Crystal record: GeCr2SiTe6 (R3)

The starting structure is that of CrSiTe3 (R-3), with 1/2 of the Si replaced by Ge in one ordered arrangement.

PBE+D3(BJ): plane-wave DFT (our DFT code), gave the structure
LDA+U: plane-wave DFT (VASP; U = 3.5 eV on Cr d), at the PBE+D3(BJ) geometry
MACE-MPA-0+D3(BJ): machine-learned potential, relaxed for itself

Computing times, on virtual CPUs of a shared Intel Xeon (Granite Rapids) server
Method | k-points | One run
PBE+D3(BJ) (our DFT code) | 5×5×5 | 69 s on 6 CPUs
LDA+U (VASP) | 5×5×5 | not given
r2SCAN+rVV10 (our DFT code) | 5×5×5 | 3 min on 4 CPUs
MACE-MPA-0+D3(BJ) | n/a | under 1 s on 1 CPU
One run is the wall time to compute the 10-atom cell from scratch, at fixed geometry with those k-points, plus any analysis of its bands, orbitals and charges, which differs between methods.

Spin-orbit coupling is left out of the properties listed below, though the crystal holds Te. Bulk GeCr2SiTe6 was computed with parallel spins. At its relaxed geometry under PBE+D3(BJ), the lower of two antiparallel starts ends within 15 meV per magnetic atom, so the true order is left open.

data_GeCr2SiTe6
_symmetry_space_group_name_H-M 'R3'
_symmetry_Int_Tables_number 146
_cell_length_a 6.79
_cell_length_b 6.79
_cell_length_c 19.878
_cell_angle_alpha 90
_cell_angle_beta 90
_cell_angle_gamma 120
loop_
_atom_site_label
_atom_site_fract_x
_atom_site_fract_y
_atom_site_fract_z
Si1 0 0 0.941
Cr1 0 0 0.3348
Cr2 0 0 0.6651
Ge1 0 0 0.0586
Te1 0.0279 0.3289 0.2476
Te2 0.6267 0.0038 0.0859

Cr has 6 Te at 2.73 to 2.76 Å; Si has 1 Ge at 2.34 and 3 Te at 2.52 Å.

Property | PBE+D3(BJ) | LDA+U | MACE-MPA-0+D3(BJ)
Band gap (eV) | 0.13 | 0.00 | n/a
Formation energy (eV/atom) | −0.175 | n/a | −0.182
Spin moment per atom (μB) | 0.60 | 0.60 | n/a
Volume per atom (Å³) | 26.46 | n/a | 26.81
Bulk modulus (GPa) | n/a | n/a | 29

The PBE+D3(BJ) gap is so narrow that the bands may be crossed or inverted.

At 0 K, MACE-MPA-0+D3(BJ) finds no imaginary vibration in a supercell of 80 atoms.